Relaxed structures: Ti4CoAg3

In Ti4CoAg3, a fraction x of the Ti atoms was replaced by Zr. Every composition used one cell of 16 atoms with 8 of these sites, and the atoms and the lattice relaxed.

Zr3Ti5Co2Ag6 (I4mm), spin-polarized, relaxed in PBEsol (doubtful: it relaxed to a cell whose proportions differ from the given one's by over 8%):
{"group": "I4mm", "cell": {"a": 4.062, "c": 31.884}, "sites": [["Ag", "4b", 0, 0.5, 0.1178], ["Ag", "4b", 0, 0.5, 0.2517], ["Ag", "4b", 0, 0.5, 0.3853], ["Co", "4b", 0, 0.5, 0.4939], ["Ti", "2a", 0, 0, 0.1852], ["Ti", "2a", 0, 0, 0.4499], ["Ti", "2a", 0, 0, 0.5469], ["Ti", "2a", 0, 0, 0.8186], ["Ti", "2a", 0, 0, 0.9488], ["Zr", "2a", 0, 0, 0.0507], ["Zr", "2a", 0, 0, 0.3182], ["Zr", "2a", 0, 0, 0.6842]]}

Zr7TiCo2Ag6 (I4mm), spin-polarized, relaxed in PBEsol:
{"group": "I4mm", "cell": {"a": 4.207, "c": 32.205}, "sites": [["Ag", "4b", 0, 0.5, 0.1184], ["Ag", "4b", 0, 0.5, 0.2511], ["Ag", "4b", 0, 0.5, 0.3838], ["Co", "4b", 0, 0.5, 0.4952], ["Ti", "2a", 0, 0, 0.9518], ["Zr", "2a", 0, 0, 0.05], ["Zr", "2a", 0, 0, 0.1839], ["Zr", "2a", 0, 0, 0.316], ["Zr", "2a", 0, 0, 0.4465], ["Zr", "2a", 0, 0, 0.5507], ["Zr", "2a", 0, 0, 0.6852], ["Zr", "2a", 0, 0, 0.8189]]}

Zr4CoAg3 (P4/mmm), spin-polarized, relaxed in r2SCAN:
{"group": "P4/mmm", "cell": {"a": 3.08, "c": 15.995}, "sites": [["Ag", "1d", 0.5, 0.5, 0.5], ["Ag", "2h", 0.5, 0.5, 0.2378], ["Co", "1c", 0.5, 0.5, 0], ["Zr", "2g", 0, 0, 0.1039], ["Zr", "2g", 0, 0, 0.3686]]}

Zr4CoAg3 (P4/mmm), spin-polarized, relaxed in PBEsol:
{"group": "P4/mmm", "cell": {"a": 2.995, "c": 16.195}, "sites": [["Ag", "1d", 0.5, 0.5, 0.5], ["Ag", "2h", 0.5, 0.5, 0.2384], ["Co", "1c", 0.5, 0.5, 0], ["Zr", "2g", 0, 0, 0.1034], ["Zr", "2g", 0, 0, 0.3691]]}
